Relaxed structures: In3Ga3PAs5

One point defect at a time was put into In3Ga3PAs5: Ga vacancy (site 1 of 3); In-on-Ga antisite (site 2 of 3); As vacancy (site 2 of 5). The perfect cell has 24 atoms. Its lattice was held, and the atoms relaxed.

In3Ga3PAs5 (Pm), relaxed in r2SCAN:
{"group": "Pm", "cell": {"a": 5.856, "b": 4.134, "c": 12.419, "beta": 90.06}, "sites": [["As", "1a", 0.731, 0, 0.8411], ["As", "1a", 0.7701, 0, 0.4949], ["As", "1a", 0.7704, 0, 0.164], ["As", "1b", 0.2313, 0.5, 0.3328], ["As", "1b", 0.2313, 0.5, 0.9899], ["Ga", "1a", 0.9946, 0, 0.9964], ["Ga", "1a", 0.9996, 0, 0.3299], ["Ga", "1b", 0.4937, 0.5, 0.835], ["In", "1a", 0.0128, 0, 0.6742], ["In", "1b", 0.4968, 0.5, 0.162], ["In", "1b", 0.4997, 0.5, 0.5028], ["P", "1b", 0.2687, 0.5, 0.6771]]}

In3Ga3PAs5 (Pm), relaxed in PBEsol:
{"group": "Pm", "cell": {"a": 5.833, "b": 4.124, "c": 12.389, "beta": 90.06}, "sites": [["As", "1a", 0.7312, 0, 0.8409], ["As", "1a", 0.7699, 0, 0.4952], ["As", "1a", 0.77, 0, 0.164], ["As", "1b", 0.2315, 0.5, 0.333], ["As", "1b", 0.2315, 0.5, 0.9898], ["Ga", "1a", 0.9949, 0, 0.9963], ["Ga", "1a", 0.9995, 0, 0.3299], ["Ga", "1b", 0.4943, 0.5, 0.8347], ["In", "1a", 0.0132, 0, 0.6742], ["In", "1b", 0.4965, 0.5, 0.1619], ["In", "1b", 0.4994, 0.5, 0.5031], ["P", "1b", 0.2682, 0.5, 0.677]]}

A neutral Ga vacancy (site 1 of 3) in In3Ga3PAs5 (Pm), 24-atom cell, relaxed in r2SCAN:
23
Lattice="-5.8556 4.1336 0.0033 5.8556 4.1336 -0.0033 0.0069 4.1336 -12.4186" pbc="T T T"
As 4.723 8.267 -10.718
In -2.908 6.103 -10.469
In 2.948 6.298 -10.472
As -1.388 8.267 -10.372
Ga -0.022 4.134 -8.47
As -4.481 6.191 -8.322
As 1.374 6.21 -8.325
Ga -0.015 8.267 -8.316
As -1.33 4.134 -6.339
In -2.948 6.201 -6.169
In 2.908 6.2 -6.172
As -1.326 8.267 -6.21
In 0.044 4.134 -4.041
P -4.284 6.209 -3.981
P 1.572 6.191 -3.984
In 0.042 8.267 -3.888
As -1.62 4.134 -1.957
Ga 2.886 6.15 -1.994
Ga -2.97 6.251 -1.991
As 4.365 4.134 -1.701
As 1.285 2.045 -0.11
As 1.285 6.222 -0.11
Ga -0.039 4.134 -0.031

A neutral Ga vacancy (site 1 of 3) in In3Ga3PAs5 (Pm), 24-atom cell, relaxed in PBEsol:
23
Lattice="-5.8332 4.1244 0.0031 5.8332 4.1244 -0.0031 0.0065 4.1244 -12.3886" pbc="T T T"
As 4.829 8.249 -10.905
In -2.876 6.049 -10.471
In 2.958 6.325 -10.474
As -1.388 8.249 -10.342
Ga 0.004 4.124 -8.527
As -4.441 6.166 -8.317
As 1.392 6.207 -8.32
Ga -0.014 8.249 -8.281
As -1.311 4.124 -6.37
As -1.321 8.249 -6.16
In -2.937 6.182 -6.139
In 2.896 6.191 -6.142
In 0.027 4.124 -4.044
P -4.278 6.195 -3.955
P 1.555 6.179 -3.958
In 0.025 8.249 -3.823
Ga 2.847 6.151 -1.952
As -1.618 4.124 -1.942
Ga -2.986 6.223 -1.949
As 4.325 4.124 -1.602
As 1.214 1.972 -0.075
As 1.214 6.277 -0.075
Ga -0.019 4.124 -0.017

A neutral In-on-Ga antisite (site 2 of 3) in In3Ga3PAs5 (Pm), 24-atom cell, relaxed in r2SCAN:
24
Lattice="-5.8556 4.1336 0.0033 5.8556 4.1336 -0.0033 0.0069 4.1336 -12.4186" pbc="T T T"
In -2.941 6.205 -10.45
In 2.915 6.196 -10.453
As 4.473 8.267 -10.531
As -1.337 8.267 -10.366
In 0.006 4.134 -8.325
As -4.404 6.101 -8.282
As 1.452 6.299 -8.286
Ga 0.016 8.267 -8.322
As -1.345 8.267 -6.289
As -1.374 4.134 -6.121
In -2.922 6.202 -6.128
In 2.934 6.199 -6.132
In 0.071 8.267 -4.074
In 0.079 4.134 -3.957
P -4.297 6.202 -3.989
P 1.559 6.199 -3.992
As 4.266 4.134 -2.028
Ga -2.969 6.201 -2.046
Ga 2.886 6.2 -2.049
As -1.595 4.134 -1.925
As 1.336 2.064 -0.144
As 1.336 6.203 -0.144
Ga -0.037 8.267 -0.128
Ga -0.04 4.134 -0.024

A neutral In-on-Ga antisite (site 2 of 3) in In3Ga3PAs5 (Pm), 24-atom cell, relaxed in PBEsol:
24
Lattice="-5.8332 4.1244 0.0031 5.8332 4.1244 -0.0031 0.0065 4.1244 -12.3886" pbc="T T T"
As 4.454 8.249 -10.505
In -2.931 6.191 -10.425
In 2.902 6.182 -10.428
As -1.336 8.249 -10.341
In 0.005 4.124 -8.304
As -4.387 6.089 -8.26
As 1.447 6.284 -8.263
Ga 0.013 8.249 -8.301
As -1.342 8.249 -6.27
As -1.369 4.124 -6.105
In -2.912 6.188 -6.11
In 2.921 6.185 -6.113
In 0.073 8.249 -4.065
P -4.283 6.188 -3.981
P 1.55 6.185 -3.984
In 0.082 4.124 -3.946
As 4.25 4.124 -2.026
Ga -2.955 6.187 -2.045
Ga 2.878 6.186 -2.048
As -1.588 4.124 -1.923
As 1.332 2.06 -0.145
As 1.332 6.189 -0.145
Ga -0.033 8.249 -0.129
Ga -0.037 4.124 -0.024

A neutral As vacancy (site 2 of 5) in In3Ga3PAs5 (Pm), 24-atom cell, relaxed in r2SCAN:
23
Lattice="-5.8556 4.1336 0.0033 5.8556 4.1336 -0.0033 0.0069 4.1336 -12.4186" pbc="T T T"
As 4.588 8.267 -10.607
In -2.906 6.179 -10.407
In 2.95 6.221 -10.41
As -1.32 8.267 -10.318
Ga 0.011 4.134 -8.433
As -4.491 6.192 -8.291
As 1.364 6.209 -8.295
Ga -0.024 8.267 -8.173
As -1.338 4.134 -6.349
In -2.937 6.198 -6.157
In 2.918 6.203 -6.16
As -1.331 8.267 -6.006
In 0.131 4.134 -4.119
P -4.368 6.105 -4.016
P 1.487 6.295 -4.019
In -0.242 8.267 -3.407
Ga 2.873 6.282 -2.152
Ga -2.983 6.118 -2.149
As -1.513 4.134 -2.007
Ga 0.069 8.267 -0.364
As 1.43 2.116 -0.175
As 1.43 6.151 -0.175
Ga -0.012 4.134 -0.019

A neutral As vacancy (site 2 of 5) in In3Ga3PAs5 (Pm), 24-atom cell, relaxed in PBEsol:
23
Lattice="-5.8332 4.1244 0.0031 5.8332 4.1244 -0.0031 0.0065 4.1244 -12.3886" pbc="T T T"
As 4.569 8.249 -10.599
In -2.899 6.166 -10.382
In 2.935 6.207 -10.385
As -1.318 8.249 -10.283
Ga 0.005 4.124 -8.423
As -4.476 6.178 -8.269
As 1.357 6.195 -8.272
Ga -0.029 8.249 -8.138
As -1.334 4.124 -6.335
In -2.928 6.184 -6.138
In 2.905 6.189 -6.141
As -1.323 8.249 -5.965
In 0.137 4.124 -4.112
P -4.36 6.084 -4.01
P 1.473 6.29 -4.013
In -0.246 8.249 -3.38
Ga -2.955 6.123 -2.152
Ga 2.878 6.25 -2.155
As -1.502 4.124 -2.007
Ga 0.069 8.249 -0.381
As 1.426 2.111 -0.178
As 1.426 6.138 -0.178
Ga -0.013 4.124 -0.015
